Relaxed structures: Ag2ZnSiS4

A uniaxial stress strained Ag2ZnSiS4 along [001]. Positive strain is tensile. The atoms and the rest of the lattice relaxed, so that the only stress is the imposed one.

Ag2ZnSiS4 (Pc), relaxed in HISS (our DFT code):
{"group": "Pc", "cell": {"a": 6.414, "b": 6.569, "c": 10.182, "beta": 128.7}, "sites": [["Ag", "2a", 0.0023, 0.1541, 0.0024], ["Ag", "2a", 0.7608, 0.3218, 0.2508], ["S", "2a", 0.1867, 0.3414, 0.284], ["S", "2a", 0.3883, 0.1235, 0.9905], ["S", "2a", 0.5899, 0.3127, 0.7246], ["S", "2a", 0.8464, 0.2001, 0.5183], ["Si", "2a", 0.5025, 0.1843, 0.5044], ["Zn", "2a", 0.2578, 0.314, 0.7573]]}

Ag2ZnSiS4 (Pc), relaxed in LDA (SIESTA):
{"group": "Pc", "cell": {"a": 6.337, "b": 6.489, "c": 9.956, "beta": 129.11}, "sites": [["Ag", "2a", 0.7662, 0.325, 0.2514], ["Ag", "2a", 0.9999, 0.151, 0.0005], ["S", "2a", 0.1728, 0.3397, 0.2737], ["S", "2a", 0.3856, 0.1314, 0.9969], ["S", "2a", 0.6003, 0.3199, 0.7333], ["S", "2a", 0.8489, 0.1956, 0.5138], ["Si", "2a", 0.5017, 0.182, 0.5043], ["Zn", "2a", 0.2592, 0.315, 0.7584]]}

Ag2ZnSiS4 (Pc), -1% uniaxial strain along [001], relaxed in HSE06 (our DFT code):
{"group": "Pc", "cell": {"a": 6.433, "b": 6.627, "c": 10.105, "beta": 128.44}, "sites": [["Ag", "2a", 0.7617, 0.322, 0.2486], ["Ag", "2a", 0.9994, 0.1512, 0.001], ["S", "2a", 0.1862, 0.3414, 0.2829], ["S", "2a", 0.3879, 0.1216, 0.9926], ["S", "2a", 0.5932, 0.3156, 0.7273], ["S", "2a", 0.8461, 0.1994, 0.5173], ["Si", "2a", 0.5028, 0.1848, 0.5046], ["Zn", "2a", 0.2574, 0.3139, 0.7578]]}

Ag2ZnSiS4 (Pc), -1% uniaxial strain along [001], relaxed in PBEsol (our DFT code):
{"group": "Pc", "cell": {"a": 6.361, "b": 6.543, "c": 9.925, "beta": 128.74}, "sites": [["Ag", "2a", 0.7655, 0.3247, 0.2499], ["Ag", "2a", 0.9989, 0.1496, 0.9992], ["S", "2a", 0.1769, 0.3405, 0.2761], ["S", "2a", 0.3866, 0.1277, 0.9961], ["S", "2a", 0.5981, 0.3196, 0.7325], ["S", "2a", 0.8487, 0.1962, 0.5156], ["Si", "2a", 0.5019, 0.1831, 0.5045], ["Zn", "2a", 0.2581, 0.3155, 0.7583]]}

Ag2ZnSiS4 (Pc), -1% uniaxial strain along [001], relaxed in r2SCAN (our DFT code):
{"group": "Pc", "cell": {"a": 6.418, "b": 6.578, "c": 10.06, "beta": 128.46}, "sites": [["Ag", "2a", 0.7647, 0.3204, 0.2492], ["Ag", "2a", 0.9983, 0.1532, 0.9998], ["S", "2a", 0.185, 0.342, 0.2815], ["S", "2a", 0.3868, 0.124, 0.9929], ["S", "2a", 0.5921, 0.3171, 0.7282], ["S", "2a", 0.8475, 0.1992, 0.5179], ["Si", "2a", 0.503, 0.1847, 0.505], ["Zn", "2a", 0.2573, 0.3136, 0.7577]]}

Ag2ZnSiS4 (Pc), -1% uniaxial strain along [001], relaxed in r2SCAN+D3(BJ) (our DFT code):
{"group": "Pc", "cell": {"a": 6.388, "b": 6.533, "c": 9.998, "beta": 128.47}, "sites": [["Ag", "2a", 0.766, 0.3197, 0.2491], ["Ag", "2a", 0.9976, 0.1541, 0.9996], ["S", "2a", 0.1843, 0.3421, 0.2807], ["S", "2a", 0.3861, 0.1248, 0.9934], ["S", "2a", 0.5926, 0.3183, 0.729], ["S", "2a", 0.8476, 0.1991, 0.5177], ["Si", "2a", 0.503, 0.1847, 0.5051], ["Zn", "2a", 0.2575, 0.3132, 0.7577]]}

Ag2ZnSiS4 (Pc), -1% uniaxial strain along [001], relaxed in LDA (SIESTA):
{"group": "Pc", "cell": {"a": 6.328, "b": 6.515, "c": 9.856, "beta": 128.75}, "sites": [["Ag", "2a", 0.7647, 0.3253, 0.2484], ["Ag", "2a", 0.9983, 0.1504, 0.0005], ["S", "2a", 0.1746, 0.3412, 0.2744], ["S", "2a", 0.3851, 0.1288, 0.9974], ["S", "2a", 0.6019, 0.3215, 0.735], ["S", "2a", 0.8493, 0.1953, 0.5136], ["Si", "2a", 0.5025, 0.1828, 0.5046], ["Zn", "2a", 0.2584, 0.3144, 0.7583]]}

Ag2ZnSiS4 (Pc), -2% uniaxial strain along [001], relaxed in HSE06 (our DFT code):
{"group": "Pc", "cell": {"a": 6.424, "b": 6.651, "c": 10.003, "beta": 128.09}, "sites": [["Ag", "2a", 0.7608, 0.3221, 0.2458], ["Ag", "2a", 0.9976, 0.1508, 0.0009], ["S", "2a", 0.1876, 0.3426, 0.2833], ["S", "2a", 0.3874, 0.1193, 0.9933], ["S", "2a", 0.5946, 0.3172, 0.729], ["S", "2a", 0.8465, 0.199, 0.5172], ["Si", "2a", 0.5034, 0.1855, 0.5049], ["Zn", "2a", 0.2568, 0.3135, 0.7578]]}

Ag2ZnSiS4 (Pc), -2% uniaxial strain along [001], relaxed in PBEsol (our DFT code):
{"group": "Pc", "cell": {"a": 6.351, "b": 6.568, "c": 9.824, "beta": 128.38}, "sites": [["Ag", "2a", 0.7639, 0.3246, 0.2469], ["Ag", "2a", 0.9972, 0.1493, 0.9992], ["S", "2a", 0.1785, 0.3419, 0.2768], ["S", "2a", 0.386, 0.1252, 0.9966], ["S", "2a", 0.5997, 0.3212, 0.7342], ["S", "2a", 0.8493, 0.1959, 0.5154], ["Si", "2a", 0.5027, 0.1839, 0.5048], ["Zn", "2a", 0.2574, 0.315, 0.7583]]}

Ag2ZnSiS4 (Pc), -2% uniaxial strain along [001], relaxed in r2SCAN (our DFT code):
{"group": "Pc", "cell": {"a": 6.408, "b": 6.604, "c": 9.958, "beta": 128.1}, "sites": [["Ag", "2a", 0.7631, 0.3202, 0.2457], ["Ag", "2a", 0.9965, 0.1529, 0.0001], ["S", "2a", 0.1867, 0.3436, 0.2823], ["S", "2a", 0.3859, 0.1212, 0.9934], ["S", "2a", 0.594, 0.3188, 0.7301], ["S", "2a", 0.8479, 0.199, 0.5175], ["Si", "2a", 0.5039, 0.1857, 0.5053], ["Zn", "2a", 0.2567, 0.3129, 0.7578]]}

Ag2ZnSiS4 (Pc), -2% uniaxial strain along [001], relaxed in r2SCAN+D3(BJ) (our DFT code):
{"group": "Pc", "cell": {"a": 6.378, "b": 6.56, "c": 9.897, "beta": 128.1}, "sites": [["Ag", "2a", 0.764, 0.3195, 0.2452], ["Ag", "2a", 0.9958, 0.1537, 0.0001], ["S", "2a", 0.1862, 0.3439, 0.2817], ["S", "2a", 0.385, 0.1218, 0.9938], ["S", "2a", 0.5947, 0.32, 0.7309], ["S", "2a", 0.8481, 0.1991, 0.5172], ["Si", "2a", 0.5041, 0.1858, 0.5055], ["Zn", "2a", 0.2569, 0.3124, 0.7577]]}

Ag2ZnSiS4 (Pc), -2% uniaxial strain along [001], relaxed in LDA (SIESTA):
{"group": "Pc", "cell": {"a": 6.318, "b": 6.541, "c": 9.756, "beta": 128.38}, "sites": [["Ag", "2a", 0.7628, 0.3252, 0.2449], ["Ag", "2a", 0.9965, 0.1502, 0.0007], ["S", "2a", 0.1766, 0.343, 0.2754], ["S", "2a", 0.3843, 0.126, 0.9979], ["S", "2a", 0.6036, 0.3232, 0.7367], ["S", "2a", 0.8498, 0.1951, 0.5132], ["Si", "2a", 0.5034, 0.1838, 0.5049], ["Zn", "2a", 0.2578, 0.3136, 0.7583]]}

Ag2ZnSiS4 (Pc), -3% uniaxial strain along [001], relaxed in HSE06 (our DFT code):
{"group": "Pc", "cell": {"a": 6.415, "b": 6.675, "c": 9.9, "beta": 127.73}, "sites": [["Ag", "2a", 0.7597, 0.3219, 0.2431], ["Ag", "2a", 0.9956, 0.1506, 0.0007], ["S", "2a", 0.189, 0.3439, 0.2838], ["S", "2a", 0.3869, 0.1169, 0.9939], ["S", "2a", 0.596, 0.3188, 0.7306], ["S", "2a", 0.8471, 0.1986, 0.517], ["Si", "2a", 0.5041, 0.1864, 0.5051], ["Zn", "2a", 0.2562, 0.3131, 0.7579]]}

Ag2ZnSiS4 (Pc), -3% uniaxial strain along [001], relaxed in PBEsol (our DFT code):
{"group": "Pc", "cell": {"a": 6.341, "b": 6.593, "c": 9.724, "beta": 127.99}, "sites": [["Ag", "2a", 0.7619, 0.3246, 0.2433], ["Ag", "2a", 0.9954, 0.1491, 0.9995], ["S", "2a", 0.1803, 0.3435, 0.2777], ["S", "2a", 0.3853, 0.1225, 0.9971], ["S", "2a", 0.6014, 0.3228, 0.736], ["S", "2a", 0.8499, 0.1957, 0.5151], ["Si", "2a", 0.5037, 0.1848, 0.5051], ["Zn", "2a", 0.2568, 0.3144, 0.7583]]}

Ag2ZnSiS4 (Pc), -3% uniaxial strain along [001], relaxed in r2SCAN (our DFT code):
{"group": "Pc", "cell": {"a": 6.397, "b": 6.63, "c": 9.857, "beta": 127.72}, "sites": [["Ag", "2a", 0.7611, 0.3199, 0.2417], ["Ag", "2a", 0.9946, 0.1529, 0.0008], ["S", "2a", 0.1886, 0.3455, 0.2833], ["S", "2a", 0.3849, 0.1183, 0.9938], ["S", "2a", 0.596, 0.3205, 0.732], ["S", "2a", 0.8485, 0.1988, 0.5171], ["Si", "2a", 0.5049, 0.1868, 0.5057], ["Zn", "2a", 0.2562, 0.3121, 0.7578]]}

Ag2ZnSiS4 (Pc), -3% uniaxial strain along [001], relaxed in r2SCAN+D3(BJ) (our DFT code):
{"group": "Pc", "cell": {"a": 6.365, "b": 6.587, "c": 9.796, "beta": 127.71}, "sites": [["Ag", "2a", 0.7615, 0.319, 0.2407], ["Ag", "2a", 0.994, 0.1538, 0.0012], ["S", "2a", 0.1883, 0.3462, 0.283], ["S", "2a", 0.3836, 0.1184, 0.9941], ["S", "2a", 0.597, 0.3218, 0.733], ["S", "2a", 0.8486, 0.1989, 0.5165], ["Si", "2a", 0.5053, 0.1871, 0.506], ["Zn", "2a", 0.2564, 0.3113, 0.7577]]}

Ag2ZnSiS4 (Pc), -3% uniaxial strain along [001], relaxed in HISS (our DFT code):
{"group": "Pc", "cell": {"a": 6.389, "b": 6.64, "c": 9.877, "beta": 127.68}, "sites": [["Ag", "2a", 0.7588, 0.322, 0.2434], ["Ag", "2a", 0.9966, 0.153, 0.0013], ["S", "2a", 0.1907, 0.3447, 0.2852], ["S", "2a", 0.3871, 0.1168, 0.9926], ["S", "2a", 0.5937, 0.3175, 0.7293], ["S", "2a", 0.8477, 0.1987, 0.518], ["Si", "2a", 0.5043, 0.1864, 0.505], ["Zn", "2a", 0.2557, 0.3131, 0.7575]]}

Ag2ZnSiS4 (Pc), -3% uniaxial strain along [001], relaxed in LDA (SIESTA):
{"group": "Pc", "cell": {"a": 6.306, "b": 6.567, "c": 9.657, "beta": 127.98}, "sites": [["Ag", "2a", 0.7601, 0.3245, 0.2406], ["Ag", "2a", 0.9948, 0.1499, 0.0016], ["S", "2a", 0.1787, 0.3452, 0.2767], ["S", "2a", 0.3829, 0.1227, 0.9982], ["S", "2a", 0.606, 0.3251, 0.7388], ["S", "2a", 0.8502, 0.1952, 0.5127], ["Si", "2a", 0.5045, 0.1851, 0.5054], ["Zn", "2a", 0.2575, 0.3126, 0.7583]]}

Ag2ZnSiS4 (Pc), -3% uniaxial strain along [001], other dimensions held, relaxed in HSE06 (our DFT code):
{"group": "Pc", "cell": {"a": 6.366, "b": 6.604, "c": 9.901, "beta": 127.91}, "sites": [["Ag", "2a", 0.76, 0.3208, 0.2437], ["Ag", "2a", 0.9958, 0.1526, 0.0016], ["S", "2a", 0.1877, 0.3437, 0.2831], ["S", "2a", 0.3857, 0.1191, 0.9937], ["S", "2a", 0.5966, 0.319, 0.7304], ["S", "2a", 0.8478, 0.199, 0.5165], ["Si", "2a", 0.5041, 0.186, 0.5052], ["Zn", "2a", 0.257, 0.3125, 0.758]]}

Ag2ZnSiS4 (Pc), -3% uniaxial strain along [001], other dimensions held, relaxed in PBEsol (our DFT code):
{"group": "Pc", "cell": {"a": 6.294, "b": 6.518, "c": 9.724, "beta": 128.24}, "sites": [["Ag", "2a", 0.7633, 0.3233, 0.2446], ["Ag", "2a", 0.9955, 0.1501, 0.9998], ["S", "2a", 0.179, 0.3433, 0.2766], ["S", "2a", 0.3843, 0.1247, 0.9969], ["S", "2a", 0.6013, 0.3231, 0.7356], ["S", "2a", 0.8501, 0.1966, 0.5148], ["Si", "2a", 0.5033, 0.1846, 0.5052], ["Zn", "2a", 0.2579, 0.3139, 0.7586]]}

Ag2ZnSiS4 (Pc), -3% uniaxial strain along [001], other dimensions held, relaxed in r2SCAN (our DFT code):
{"group": "Pc", "cell": {"a": 6.351, "b": 6.553, "c": 9.857, "beta": 127.94}, "sites": [["Ag", "2a", 0.7621, 0.3186, 0.243], ["Ag", "2a", 0.9951, 0.1548, 0.0015], ["S", "2a", 0.1871, 0.3452, 0.2824], ["S", "2a", 0.3837, 0.1206, 0.9935], ["S", "2a", 0.5962, 0.3207, 0.7317], ["S", "2a", 0.8488, 0.1992, 0.5166], ["Si", "2a", 0.5047, 0.1864, 0.5058], ["Zn", "2a", 0.257, 0.3114, 0.7577]]}

Ag2ZnSiS4 (Pc), -3% uniaxial strain along [001], other dimensions held, relaxed in r2SCAN+D3(BJ) (our DFT code):
{"group": "Pc", "cell": {"a": 6.322, "b": 6.506, "c": 9.796, "beta": 127.97}, "sites": [["Ag", "2a", 0.7631, 0.3174, 0.2422], ["Ag", "2a", 0.9943, 0.1554, 0.0016], ["S", "2a", 0.1868, 0.346, 0.282], ["S", "2a", 0.3823, 0.1208, 0.9938], ["S", "2a", 0.5971, 0.3222, 0.7327], ["S", "2a", 0.8487, 0.1994, 0.5161], ["Si", "2a", 0.505, 0.1867, 0.5061], ["Zn", "2a", 0.2574, 0.3104, 0.7577]]}

Ag2ZnSiS4 (Pc), -3% uniaxial strain along [001], other dimensions held, relaxed in LDA (SIESTA):
{"group": "Pc", "cell": {"a": 6.262, "b": 6.489, "c": 9.657, "beta": 128.27}, "sites": [["Ag", "2a", 0.7614, 0.3229, 0.2412], ["Ag", "2a", 0.9948, 0.1504, 0.0024], ["S", "2a", 0.178, 0.3457, 0.2759], ["S", "2a", 0.3811, 0.1242, 0.9977], ["S", "2a", 0.6061, 0.3253, 0.7386], ["S", "2a", 0.8499, 0.1969, 0.5121], ["Si", "2a", 0.5043, 0.1853, 0.5057], ["Zn", "2a", 0.2589, 0.311, 0.7586]]}
